Relaxed structures: WN

In WN, one N atom in 18 was replaced by C, O or S. All runs used one cell of 36 atoms, in which the atoms and the lattice relaxed.

S substituting for N in WN (P-6m2), 1 in 18, relaxed in PBEsol (VASP):
{"group": "R3m", "cell": {"a": 8.611, "c": 17.404}, "sites": [["N", "3a", 0, 0, 0.1129], ["N", "3a", 0, 0, 0.2784], ["N", "3a", 0, 0, 0.4449], ["N", "3a", 0, 0, 0.607], ["N", "3a", 0, 0, 0.951], ["N", "18c", 0.0002, 0.3368, 0.777], ["N", "18c", 0.0039, 0.3348, 0.9439], ["S", "3a", 0, 0, 0.7779], ["W", "9b", 0.2149, 0.4298, 0.3576], ["W", "9b", 0.2157, 0.4314, 0.532], ["W", "9b", 0.22, 0.11, 0.1947], ["W", "9b", 0.2212, 0.4424, 0.1935], ["W", "9b", 0.2213, 0.4425, 0.0277], ["W", "9b", 0.2221, 0.4441, 0.6951]]}
